Hexagonal Ti4Ni3 from first principles

Ti4Ni3 was derived from Ta4Ni3 (P6/mmm) by replacing Ta by Ti.

Method
r2SCAN: meta-GGA DFT (our DFT code), gave the structure
PBEsol: plane-wave DFT (our DFT code), relaxed for itself

Computing times, on virtual CPUs of a shared AMD EPYC server
Method | k-points | One run
r2SCAN (our DFT code) | 9×9×8 | 40 s on 1 CPU
r2SCAN (GPAW) | 9×9×8 | not given
PBEsol (our DFT code) | 9×9×8 | 22 s on 1 CPU
SCAN (VASP) | 9×9×8 | not given
HSE06 (our DFT code) | 7×7×7 | 44 s on 4 CPUs
HSEsol+SOC (our DFT code) | 7×7×7 | 2.3 min on 16 CPUs
PBEsol+DMFT (w2dynamics) | 10×12×12 | not given
One run is the wall time to compute the 7-atom cell from scratch, at fixed geometry with those k-points, plus any analysis of its bands, orbitals and charges, which differs between methods. DMFT's k-points and times are for primitive cells, which can have fewer atoms, and one run covers its bands and all the iterations of its loop.

The properties listed below are for a state with no moment on Ni. The resistivity is only the part that phonons cause in a perfect, ordered crystal, by the Boltzmann equation with harmonic phonons and no thermal expansion. In tests, half of 74 compounds measured 1.1 to 2 times r2SCAN's value, or 1.2 to 2.1 times PBEsol's, in part from their defects. A quarter measured more, carbides often several times as much, and a few about a third less than was computed. The mean over directions is the inverse of the mean conductivity, and is near a polycrystal's value.

Structure
data_Ti4Ni3
_symmetry_space_group_name_H-M 'P6/mmm'
_symmetry_Int_Tables_number 191
_cell_length_a 4.8
_cell_length_b 4.8
_cell_length_c 4.758
_cell_angle_alpha 90
_cell_angle_beta 90
_cell_angle_gamma 120
loop_
_atom_site_label
_atom_site_fract_x
_atom_site_fract_y
_atom_site_fract_z
Ni1 0 0.5 0.5
Ti1 0.3333 0.6667 0
Ti2 0 0 0.2479

Stability
At 0 K, PBEsol finds no imaginary vibration in a supercell of 126 atoms.

Properties
Formation energy (eV/atom): r2SCAN gives −0.328, PBEsol gives −0.368
Volume per atom (Å³): r2SCAN gives 13.56, PBEsol gives 13.29
Resistivity from phonons at 300 K (mean over directions), in μΩ cm: PBEsol gives 36.6
Bulk modulus (GPa): PBEsol gives 169

It has no band gap in r2SCAN, and the states at the Fermi level are mainly Ti d and Ni d. It has none in HSE06 or HSEsol+SOC either. The force field EAM disagrees on the volume per atom, giving 14.54 Å³. Dynamical mean-field theory (PBEsol+DMFT in w2dynamics; U = 8.5 eV and J = 0.93 eV on Ni d; U = 3.7 eV and J = 0.57 eV on Ti d) describes the paramagnet at 600 K. Such results depend on U and J. The paramagnet is a Fermi liquid. It has a mass enhancement of 1.2 and no large unscreened d moment.